Relaxed structures: Zr3TiN

In Zr3TiN, one N atom in 7 was replaced by C, O or Se. All runs used one cell of 35 atoms, in which the atoms and the lattice relaxed.

Zr3TiN (R-3m), relaxed in r2SCAN (our DFT code):
{"group": "R-3m", "cell": {"a": 6.358, "c": 7.789}, "sites": [["N", "3b", 0, 0, 0.5], ["Ti", "3a", 0, 0, 0], ["Zr", "9e", 0, 0.5, 0]]}

Zr3TiN (R-3m), relaxed in PBEsol (our DFT code):
{"group": "R-3m", "cell": {"a": 6.292, "c": 7.709}, "sites": [["N", "3b", 0, 0, 0.5], ["Ti", "3a", 0, 0, 0], ["Zr", "9e", 0, 0.5, 0]]}

Zr3TiN (started in R-3m), relaxed in GAM (VASP):
{"group": "Pm-3m", "cell": {"a": 4.517}, "sites": [["N", "1b", 0.5, 0.5, 0.5], ["Ti", "1a", 0, 0, 0], ["Zr", "3c", 0, 0.5, 0.5]]}

Zr3TiN (started in R-3m), relaxed in HSE06 (our DFT code):
{"group": "Pm-3m", "cell": {"a": 4.482}, "sites": [["N", "1b", 0.5, 0.5, 0.5], ["Ti", "1a", 0, 0, 0], ["Zr", "3c", 0, 0.5, 0.5]]}

C substituting for N in Zr3TiN (R-3m), 1 in 7, relaxed in r2SCAN (our DFT code):
{"group": "R-3", "cell": {"a": 16.859, "c": 7.805}, "sites": [["C", "3b", 0, 0, 0.5], ["N", "18f", 0.048, 0.2387, 0.1657], ["Ti", "3a", 0, 0, 0], ["Ti", "18f", 0.0478, 0.2391, 0.6674], ["Zr", "9e", 0, 0.5, 0], ["Zr", "18f", 0.0239, 0.6192, 0.3339], ["Zr", "18f", 0.0241, 0.12, 0.332], ["Zr", "18f", 0.0714, 0.8568, 0]]}

C substituting for N in Zr3TiN (R-3m), 1 in 7, relaxed in PBEsol (our DFT code):
{"group": "R-3", "cell": {"a": 16.685, "c": 7.724}, "sites": [["C", "3b", 0, 0, 0.5], ["N", "18f", 0.048, 0.2388, 0.1656], ["Ti", "3a", 0, 0, 0], ["Ti", "18f", 0.0478, 0.2391, 0.6673], ["Zr", "9e", 0, 0.5, 0], ["Zr", "18f", 0.0239, 0.6192, 0.3341], ["Zr", "18f", 0.0241, 0.12, 0.332], ["Zr", "18f", 0.0714, 0.8568, 0]]}

C substituting for N in Zr3TiN (R-3m), 1 in 7, relaxed in GAM (VASP):
{"group": "R-3", "cell": {"a": 16.926, "c": 7.834}, "sites": [["C", "3b", 0, 0, 0.5], ["N", "18f", 0.0479, 0.2385, 0.1661], ["Ti", "3a", 0, 0, 0], ["Ti", "18f", 0.0477, 0.2386, 0.667], ["Zr", "9e", 0, 0.5, 0], ["Zr", "18f", 0.0238, 0.6192, 0.3338], ["Zr", "18f", 0.0239, 0.1195, 0.3327], ["Zr", "18f", 0.0714, 0.8569, 0]]}

C substituting for N in Zr3TiN (R-3m), 1 in 7, relaxed in HSE06 (our DFT code):
{"group": "R-3", "cell": {"a": 16.808, "c": 7.779}, "sites": [["C", "3b", 0, 0, 0.5], ["N", "18f", 0.048, 0.2388, 0.1657], ["Ti", "3a", 0, 0, 0], ["Ti", "18f", 0.0478, 0.239, 0.6674], ["Zr", "9e", 0, 0.5, 0], ["Zr", "18f", 0.0239, 0.6192, 0.3339], ["Zr", "18f", 0.0241, 0.1201, 0.3318], ["Zr", "18f", 0.0714, 0.8568, 0]]}

O substituting for N in Zr3TiN (R-3m), 1 in 7, relaxed in r2SCAN (our DFT code):
{"group": "R-3", "cell": {"a": 16.811, "c": 7.785}, "sites": [["N", "18f", 0.0475, 0.2381, 0.1665], ["O", "3b", 0, 0, 0.5], ["Ti", "3a", 0, 0, 0], ["Ti", "18f", 0.0472, 0.2365, 0.6655], ["Zr", "9e", 0, 0.5, 0], ["Zr", "18f", 0.0237, 0.6191, 0.3332], ["Zr", "18f", 0.024, 0.12, 0.3319], ["Zr", "18f", 0.0716, 0.8572, 0]]}

O substituting for N in Zr3TiN (R-3m), 1 in 7, relaxed in PBEsol (our DFT code):
{"group": "R-3", "cell": {"a": 16.636, "c": 7.704}, "sites": [["N", "18f", 0.0475, 0.238, 0.1667], ["O", "3b", 0, 0, 0.5], ["Ti", "3a", 0, 0, 0], ["Ti", "18f", 0.0473, 0.2366, 0.6657], ["Zr", "9e", 0, 0.5, 0], ["Zr", "18f", 0.0237, 0.619, 0.3331], ["Zr", "18f", 0.0239, 0.1199, 0.332], ["Zr", "18f", 0.0716, 0.8572, 0.9999]]}

O substituting for N in Zr3TiN (R-3m), 1 in 7, relaxed in GAM (VASP):
{"group": "R-3", "cell": {"a": 16.896, "c": 7.822}, "sites": [["N", "18f", 0.0475, 0.2383, 0.1662], ["O", "3b", 0, 0, 0.5], ["Ti", "3a", 0, 0, 0], ["Ti", "18f", 0.0473, 0.2369, 0.6657], ["Zr", "9e", 0, 0.5, 0], ["Zr", "18f", 0.0238, 0.6191, 0.3333], ["Zr", "18f", 0.024, 0.1201, 0.3317], ["Zr", "18f", 0.0715, 0.8572, 0]]}

O substituting for N in Zr3TiN (R-3m), 1 in 7, relaxed in HSE06 (our DFT code):
{"group": "R-3", "cell": {"a": 16.764, "c": 7.76}, "sites": [["N", "18f", 0.0475, 0.2382, 0.1662], ["O", "3b", 0, 0, 0.5], ["Ti", "3a", 0, 0, 0], ["Ti", "18f", 0.0472, 0.2363, 0.6652], ["Zr", "9e", 0, 0.5, 0], ["Zr", "18f", 0.0239, 0.6191, 0.3331], ["Zr", "18f", 0.0241, 0.1201, 0.332], ["Zr", "18f", 0.0715, 0.8573, 0.0001]]}

Se substituting for N in Zr3TiN (R-3m), 1 in 7, relaxed in r2SCAN (our DFT code):
{"group": "R-3", "cell": {"a": 17.067, "c": 7.909}, "sites": [["N", "18f", 0.0496, 0.2438, 0.1569], ["Se", "3b", 0, 0, 0.5], ["Ti", "3a", 0, 0, 0], ["Ti", "18f", 0.0468, 0.235, 0.6631], ["Zr", "9e", 0, 0.5, 0], ["Zr", "18f", 0.0235, 0.6211, 0.3398], ["Zr", "18f", 0.0258, 0.1308, 0.3142], ["Zr", "18f", 0.0726, 0.8546, 0.0001]]}

Se substituting for N in Zr3TiN (R-3m), 1 in 7, relaxed in PBEsol (our DFT code):
{"group": "R-3", "cell": {"a": 16.889, "c": 7.832}, "sites": [["N", "18f", 0.0499, 0.2439, 0.1566], ["Se", "3b", 0, 0, 0.5], ["Ti", "3a", 0, 0, 0], ["Ti", "18f", 0.0469, 0.2353, 0.6634], ["Zr", "9e", 0, 0.5, 0], ["Zr", "18f", 0.0234, 0.6213, 0.3408], ["Zr", "18f", 0.0258, 0.1307, 0.3137], ["Zr", "18f", 0.0727, 0.8542, 0.9999]]}

Se substituting for N in Zr3TiN (R-3m), 1 in 7, relaxed in GAM (VASP):
{"group": "R-3", "cell": {"a": 17.134, "c": 7.938}, "sites": [["N", "18f", 0.0494, 0.2435, 0.1575], ["Se", "3b", 0, 0, 0.5], ["Ti", "3a", 0, 0, 0], ["Ti", "18f", 0.0468, 0.2347, 0.6629], ["Zr", "9e", 0, 0.5, 0], ["Zr", "18f", 0.0234, 0.6209, 0.3388], ["Zr", "18f", 0.0257, 0.1304, 0.3148], ["Zr", "18f", 0.0727, 0.8549, 0.9999]]}

Se substituting for N in Zr3TiN (R-3m), 1 in 7, relaxed in HSE06 (our DFT code):
{"group": "R-3", "cell": {"a": 17.017, "c": 7.882}, "sites": [["N", "18f", 0.0496, 0.244, 0.1564], ["Se", "3b", 0, 0, 0.5], ["Ti", "3a", 0, 0, 0], ["Ti", "18f", 0.0463, 0.2336, 0.662], ["Zr", "9e", 0, 0.5, 0], ["Zr", "18f", 0.0239, 0.6207, 0.3401], ["Zr", "18f", 0.0255, 0.1308, 0.3145], ["Zr", "18f", 0.0719, 0.855, 0.0011]]}
